Relaxed structures: ScAlN2

The Al and Sc atoms of ScAlN2 were arranged in different patterns on the sites that they share. All patterns used one cell of 16 atoms with 8 of these sites, and the atoms and the lattice relaxed.

ScAlN2 (Pmc21), Pm order with 67% unlike pairs, relaxed in PBE:
{"group": "Pmc2_1", "cell": {"a": 3.338, "b": 5.924, "c": 5.001}, "sites": [["Al", "2a", 0, 0.1601, 0.993], ["N", "2a", 0, 0.1417, 0.3724], ["N", "2b", 0.5, 0.3179, 0.9079], ["Sc", "2b", 0.5, 0.3247, 0.4766]]}

ScAlN2 (Cm), relaxed in PBE:
{"group": "Cm", "cell": {"a": 9.922, "b": 6.774, "c": 7.675, "beta": 130.05}, "sites": [["Al", "2a", 0.1606, 0, 0.831], ["Al", "2a", 0.2526, 0.5, 0.4927], ["Al", "4b", 0.421, 0.2489, 0.3345], ["N", "2a", 0.0454, 0.5, 0.4728], ["N", "2a", 0.0497, 0, 0.5027], ["N", "2a", 0.4525, 0.5, 0.8138], ["N", "2a", 0.4817, 0, 0.831], ["N", "4b", 0.2362, 0.2643, 0.3473], ["N", "4b", 0.2988, 0.2319, 0.009], ["Sc", "2a", 0.1866, 0.5, 0.8275], ["Sc", "2a", 0.2608, 0, 0.5019], ["Sc", "4b", 0.0158, 0.2574, 0.0059]]}

ScAlN2 (Pmn21), Pm order with 50% unlike pairs, relaxed in PBE:
{"group": "Pmn2_1", "cell": {"a": 3.338, "b": 5.982, "c": 4.892}, "sites": [["Al", "2a", 0, 0.919, 0.9873], ["N", "2a", 0, 0.6031, 0.9144], ["N", "2a", 0, 0.9438, 0.3754], ["Sc", "2a", 0, 0.5973, 0.4728]]}
